Relaxed structures: Nb5Sb4

One point defect at a time was put into Nb5Sb4: H interstitial; O interstitial. The perfect cell has 27 atoms. Its lattice was held, and the atoms relaxed.

A neutral H interstitial in Nb5Sb4 (I4/m), 27-atom cell, relaxed in PBE (VASP):
28
Lattice="-7.3553 5.363 0.0096 -0.0096 5.363 -7.3553 -0.0096 -5.363 -7.3553" pbc="T T T"
Nb -4.988 3.639 -14.169
Nb -0.412 1.854 -12.311
Sb -5.538 5.441 -12.071
Sb -1.738 -1.724 -9.827
Sb -1.727 1.849 -9.825
Nb -6.871 1.862 -9.605
Nb -6.871 5.416 -9.605
Sb -4.776 0.061 -9.038
Sb -4.763 3.639 -9.046
Sb -4.776 7.217 -9.038
Nb -2.294 0.057 -7.727
Nb -2.295 3.639 -7.735
Nb -7.319 0.135 -7.278
Nb -7.315 3.639 -7.275
Nb -7.319 7.143 -7.278
Nb -4.987 1.857 -6.831
Nb -4.987 5.421 -6.831
H -6.984 9.002 -6.786
Sb -2.501 -1.724 -5.508
Sb -2.498 1.854 -5.516
Sb -2.498 5.425 -5.516
Nb -0.402 0.062 -4.956
Nb -0.395 3.639 -4.94
Sb -5.545 3.639 -4.727
Sb -5.529 7.2 -4.715
Sb -1.717 0.066 -2.47
Nb -6.859 3.639 -2.253
Nb -2.284 1.859 -0.371

A neutral O interstitial in Nb5Sb4 (I4/m), 27-atom cell, relaxed in PBE (VASP):
{"group": "I4/m", "cell": {"a": 10.402, "c": 10.726}, "sites": [["Nb", "2a", 0, 0, 0], ["Nb", "4e", 0, 0, 0.3075], ["Nb", "8h", 0.1252, 0.8155, 0.5], ["Nb", "16i", 0.1293, 0.8084, 0.1628], ["O", "2b", 0, 0, 0.5], ["Sb", "8h", 0.0558, 0.296, 0], ["Sb", "16i", 0.052, 0.2939, 0.3302]]}
